Crystal record: Sn4Cd2STe5 (P3m1)

This crystal was built from Sn4Ge2STe5 (P3m1; itself made from Sn2GeTe3 by substitution) by replacing Ge by Cd.

Method
We optimised the atoms and lattice with plane-wave r2SCAN in VASP, keeping the symmetry. We then ran the hybrid HSE06 (VASP) on the result. For comparison we relaxed it with PBEsol (VASP) and the machine-learned potential MACE-MPA-0.

Computing times, on virtual CPUs of a shared Intel Xeon server
Method | k-points | One run
r2SCAN (VASP) | 9×9×2 | not given
r2SCAN (GPAW) | 9×9×2 | 3.6 min on 8 CPUs
PBEsol (VASP) | 9×9×2 | not given
HSE06 (VASP) | 8×8×2 | not given
MACE-MPA-0 | n/a | under 1 s on 1 CPU
One run is the wall time to compute the 12-atom cell from scratch, at fixed geometry with those k-points, plus any analysis of its bands, orbitals and charges, which differs between methods. HSE06 (VASP) takes its exact exchange from every second k-point along each axis.

A machine-learned potential finds that this structure, once disturbed, distorts and gains at least 10 meV per atom. The formation energy's elemental references include the S8 molecule. HSE06 tends to make a metal's bands too wide and its moments too large, so a GGA is often nearer to measurement. The density of states is a broadened average over interpolated bands, and can be 20% or more from the value at the Fermi level itself.

Structure
The crystal is trigonal (P3m1). Its primitive cell in extended XYZ format, in Å:
12
Lattice="4.3892 0 0 -2.1946 3.8012 0 0 0 21.2354" pbc="T T T"
S 0 0 6.953
Cd 0 2.534 5.603
Cd 0 2.534 15.897
Sn 2.195 1.267 8.498
Sn 0 0 2.007
Sn 2.195 1.267 19.49
Sn 0 0 12.273
Te 2.195 1.267 3.873
Te 0 2.534 0.107
Te 2.195 1.267 14.159
Te 0 0 17.567
Te 0 2.534 10.369

Stability
At 0 K, MACE-MPA-0 finds a vibration that is very soft or unstable.

Properties
Method | Formation energy (eV/atom) | Volume per atom (Å³) | Density of states within 0.4 eV of E_F (states/eV per atom)
r2SCAN | −0.317 | 29.52 | 0.14
HSE06 | n/a | n/a | 0.08
PBEsol | −0.292 | 28.39 | 0.22
MACE-MPA-0 | −0.326 | 30.09 | n/a

It has no band gap in r2SCAN. It has none in HSE06 either.